Relaxed structures: Na5ReO6

One point defect at a time was put into Na5ReO6: O vacancy (site 1 of 2); Na vacancy (site 2 of 3). The perfect cell has 36 atoms. Its lattice was held, and the atoms relaxed.

Na5ReO6 (C2/m), relaxed in PBEsol (Quantum ESPRESSO):
{"group": "C2/m", "cell": {"a": 5.676, "b": 9.728, "c": 5.598, "beta": 110.7}, "sites": [["Na", "2d", 0, 0.5, 0.5], ["Na", "4g", 0, 0.3337, 0], ["Na", "4h", 0, 0.1719, 0.5], ["O", "4i", 0.2029, 0, 0.7966], ["O", "8j", 0.208, 0.1382, 0.2132], ["Re", "2a", 0, 0, 0]]}

A neutral O vacancy (site 1 of 2) in Na5ReO6 (C2/m), 36-atom cell, spin-polarized, relaxed in PBEsol (Quantum ESPRESSO):
35
Lattice="-0.8608 -4.8638 -5.2363 -0.8608 4.8638 -5.2363 7.6531 0 -5.239" pbc="T T T"
Re 5.932 0 -15.699
O 4.401 0 -14.589
O 5.72 0 -11.681
O 3.156 -1.304 -11.515
O -0.14 0 -11.516
O 3.156 1.304 -11.515
Re 4.264 0 -10.687
O -0.933 -1.361 -9.327
O 4.591 -1.3 -9.337
O 4.591 1.3 -9.337
O -0.933 1.361 -9.327
Na 0.109 -3.212 -7.869
Na 5.803 -3.076 -7.939
Na 5.803 3.076 -7.939
Na 0.109 3.212 -7.869
Na 2.989 -1.823 -7.762
Na -0.01 0 -7.761
Na 2.989 1.823 -7.762
Na 5.662 0 -7.749
O 1.228 -1.359 -6.42
O 6.874 -1.361 -6.355
O 3.545 0 -6.357
O 1.228 1.359 -6.42
O 6.874 1.361 -6.355
Na 1.918 -3.179 -5.255
Re 1.988 0 -5.266
Na 1.918 3.179 -5.255
Na -0.756 -1.687 -5.24
Na 4.804 -1.596 -5.205
Na 4.804 1.596 -5.205
Na -0.756 1.687 -5.24
O 0.414 0 -4.232
O 2.747 -1.359 -4.12
O 2.747 1.359 -4.12
Na 3.713 0 -2.559

A neutral Na vacancy (site 2 of 3) in Na5ReO6 (C2/m), 36-atom cell, spin-polarized, relaxed in PBEsol (Quantum ESPRESSO):
35
Lattice="-0.8608 -4.8638 -5.2363 -0.8608 4.8638 -5.2363 7.6531 0 -5.239" pbc="T T T"
Na 1.95 0.01 -12.968
O 3.18 -1.342 -11.573
O 3.2 1.345 -11.594
O 5.509 0.012 -11.546
Na 3.954 -3.24 -10.474
Re 3.954 0.002 -10.474
Na 1.097 -1.643 -10.358
Na 6.784 1.652 -10.432
O -1.071 -1.279 -9.361
O 4.729 -1.342 -9.376
O 2.4 0.012 -9.403
O 4.709 1.345 -9.355
O 5.243 4.844 -9.435
Na 5.958 0.01 -7.981
Na 5.798 -3.211 -7.893
Na 2.974 -1.701 -7.866
Na 0.128 -0.047 -7.855
Na 0.128 3.127 -7.855
Na 2.972 1.653 -7.82
Na 5.796 3.163 -7.846
O 6.919 -1.327 -6.409
O 1.326 -1.279 -6.349
O 3.527 -0.02 -6.278
O 6.83 1.335 -6.339
O 1.2 1.366 -6.286
O 0.741 4.811 -6.305
Na -0.841 -1.643 -5.352
Na 1.986 -3.212 -5.281
Na 4.815 -1.613 -5.238
Re 1.93 0.038 -5.129
O -0.084 -3.498 -4.188
O 0.375 -0.053 -4.168
O 2.711 -1.327 -4.067
O 2.8 1.335 -4.138
Re 0.048 0.038 -0.108
